Crystal record: BaSr5Mg2Ag4 (I4/mmm)

BaSr5Mg2Ag4 was built from Ba3MgAg2 (P4/mmm) by replacing 83.3% of the Ba by Sr in an ordered pattern.

How was it computed?
We optimised the atoms and lattice with plane-wave r2SCAN, keeping the symmetry. For comparison we relaxed it with the hybrid HSE06, PBEsol and the machine-learned potential PET-MAD-S 1.6.

Computing times, on virtual CPUs of a shared AMD EPYC server
Method | k-points | One run
r2SCAN | 6×6×6 | 2.5 min on 1 CPU
PBEsol | 6×6×6 | 95 s on 1 CPU
HSE06 | 6×6×6 | 52 s on 16 CPUs
PET-MAD-S 1.6 | n/a | under 1 s on 1 CPU
One run is the wall time to compute the 12-atom cell from scratch, at fixed geometry with those k-points, plus any analysis of its bands, orbitals and charges, which differs between methods.

HSE06 tends to make a metal's bands too wide and its moments too large, so a GGA is often nearer to measurement. The density of states is a broadened average over interpolated bands, and can be 20% or more from the value at the Fermi level itself.

Where are the atoms?
The crystal is tetragonal (I4/mmm). Its primitive cell in POSCAR format:
BaSr5Mg2Ag4
1.0
-3.9836 3.9836 0
-3.9836 -3.9836 0
3.9836 0 12.3601
Mg Ag Sr Ba
2 4 5 1
Direct
0.25 0.75 0.5
0.75 0.25 0.5
0.0843 0.5843 0.1686
0.5843 0.0843 0.1686
0.4157 0.9157 0.8314
0.9157 0.4157 0.8314
0 0 0
0.1578 0.1578 0.3155
0.6581 0.6581 0.3161
0.3419 0.3419 0.6839
0.8422 0.8422 0.6845
0.5 0.5 0

What does the calculation predict?
Property | r2SCAN | HSE06 | PBEsol | PET-MAD-S 1.6
Formation energy (eV/atom) | −0.161 | −0.151 | −0.160 | −0.179
Volume per atom (Å³) | 32.69 | 33.84 | 31.12 | 32.39
Bulk modulus (GPa) | n/a | n/a | 27 | 28
Density of states within 0.4 eV of E_F (states/eV per atom) | 0.77 | 0.72 | 0.78 | n/a
Shear modulus (GPa) | n/a | n/a | 13 | 13
Debye temperature from elasticity (K) | n/a | n/a | 175 | 180

It has no band gap in r2SCAN. It has none in HSE06 either.

What is known of its stability?
At 0 K, r2SCAN finds no imaginary vibration at the zone centre.